Crystal record: ScPb2BiO6 (Fm-3m)

ScPb2BiO6 was derived from ScPb2SbO6 (Fm-3m; itself made from ScPb2TaO6 by substitution) by replacing Sb by Bi.

Quantum ESPRESSO relaxed the cell in PBE, with GBRV 1.5 ultrasoft PBE pseudopotentials, cutoffs of 45 Ry for the orbitals and 360 Ry for the density, and Gaussian smearing of 0.02 eV. That geometry also served for the hybrid HSE06 (VASP). A copy was also relaxed with the machine-learned potential MACE-MPA-0.

Computing times, on virtual CPUs of a shared server
Method | k-points | One run
PBE (Quantum ESPRESSO) | 6×6×6 | 3.5 min on 1 CPU
SCAN (VASP) | 6×6×6 | not given
HSE06 (VASP) | 3×3×3 | not given
MACE-MPA-0 | n/a | under 1 s on 1 CPU
One run is the wall time to compute the 10-atom cell from scratch, at fixed geometry with those k-points, plus any analysis of its bands, orbitals and charges, which differs between methods.

A machine-learned potential finds that this structure, once disturbed, distorts and gains at least 51 meV per atom. The HSE06 k-mesh misses a band edge, which was reached by a step of 0.39 eV along the PBE bands. Spin-orbit coupling is left out of the properties listed below, though the crystal holds Bi and Pb.

The crystal is cubic (Fm-3m). Its primitive cell in extended XYZ format, in Å:
10
Lattice="-2.9539 1.7054 4.8236 0 -3.4108 4.8236 2.9539 1.7054 4.8236" pbc="T T T"
O 1.482 0.855 6.026
O -1.482 -0.855 8.445
O 0 1.711 8.445
O 0 -1.711 6.026
O 1.482 -0.855 8.445
O -1.482 0.855 6.026
Sc 0 0 0
Bi 0 0 7.235
Pb 0 0 3.618
Pb 0 0 10.853

Band gap (eV): PBE gives 1.78, HSE06 gives 3.24
Formation energy (eV/atom): PBE gives −1.552, MACE-MPA-0 gives −1.718
Volume per atom (Å³): PBE gives 14.58, MACE-MPA-0 gives 14.66
Harmonic-mean electron mass (m_e): PBE gives 0.457

In PBE the gap is direct; the valence edge is mainly O p; the conduction edge is mainly O p, Sc d and Bi s.

At 0 K, MACE-MPA-0 finds it unstable, with imaginary vibration at the zone centre (down to 182i cm⁻¹).